Trigonal HfTiC from first principles

HfTiC was derived from Ti2C (Fd-3m) by making a 2 + 2 superlattice of Ti and Hf (111) planes.

Method
We optimised the atoms and lattice with plane-wave r2SCAN in VASP, keeping the symmetry. For comparison we relaxed it with PBEsol (VASP) and the machine-learned potential PET-OMAD-S.

Computing times, on virtual CPUs of a shared AMD EPYC server
Method | k-points | One run
r2SCAN (VASP) | 5×5×5 | not given
r2SCAN (GPAW) | 5×5×5 | 2.1 h on 8 CPUs
PBEsol (VASP) | 5×5×5 | not given
PET-OMAD-S | n/a | under 1 s on 1 CPU
One run is the wall time to compute the 24-atom cell from scratch, at fixed geometry with those k-points, plus any analysis of its bands, orbitals and charges, which differs between methods.

The formation energy's elemental references include diamond-cubic C. The density of states is a broadened average over interpolated bands, and can be 20% or more from the value at the Fermi level itself.

Structure
data_HfTiC
_symmetry_space_group_name_H-M 'R-3m'
_symmetry_Int_Tables_number 166
_cell_length_a 6.346
_cell_length_b 6.346
_cell_length_c 30.903
_cell_angle_alpha 90
_cell_angle_beta 90
_cell_angle_gamma 120
loop_
_atom_site_label
_atom_site_fract_x
_atom_site_fract_y
_atom_site_fract_z
C1 0 0 0.5
C2 0 0 0
C3 0.1676 0.3351 0.0789
Hf1 0 0 0.1207
Ti1 0 0 0.3764
Hf2 0.0105 0.5053 0.1221
Ti2 0.309 0.1545 0.0408

Properties
Method | Formation energy (eV/atom) | Volume per atom (Å³) | Bulk modulus (GPa) | Density of states within 0.4 eV of E_F (states/eV per atom)
r2SCAN | −0.777 | 14.97 | n/a | 0.44
PBEsol | −0.701 | 14.62 | n/a | 0.47
PET-OMAD-S | −0.679 | 14.64 | 127 | n/a

It has no band gap in r2SCAN, and the states at the Fermi level are mainly Ti d and Hf d.

Stability
At 0 K, PET-OMAD-S finds no imaginary vibration at the zone centre.